Relaxed structures: YLuSe2F2

One point defect at a time was put into YLuSe2F2: F vacancy; Lu vacancy. The perfect cell has 24 atoms. Its lattice was held, and the atoms relaxed.

A neutral F vacancy in YLuSe2F2 (R-3m), 24-atom cell, relaxed in PBE:
{"group": "R3m", "cell": {"a": 8.075, "c": 26.743}, "sites": [["F", "3a", 0, 0, 0.3308], ["F", "9b", 0.0197, 0.5099, 0.6672], ["F", "9b", 0.0793, 0.5397, 0.3322], ["Lu", "3a", 0, 0, 0.5001], ["Lu", "9b", 0.1668, 0.3335, 0.8326], ["Se", "3a", 0, 0, 0.1056], ["Se", "3a", 0, 0, 0.8932], ["Se", "9b", 0.0013, 0.5007, 0.1065], ["Se", "9b", 0.0018, 0.5009, 0.8924], ["Y", "3a", 0, 0, 0.9997], ["Y", "9b", 0.0141, 0.5071, 0.9994]]}

A neutral Lu vacancy in YLuSe2F2 (R-3m), 24-atom cell, relaxed in PBE:
{"group": "R-3m", "cell": {"a": 8.075, "c": 26.743}, "sites": [["F", "6c", 0, 0, 0.1772], ["F", "18h", 0.0017, 0.5009, 0.1805], ["Lu", "9e", 0, 0.5, 0], ["Se", "6c", 0, 0, 0.3917], ["Se", "18h", 0.008, 0.504, 0.3919], ["Y", "3b", 0, 0, 0.5], ["Y", "9d", 0, 0.5, 0.5]]}
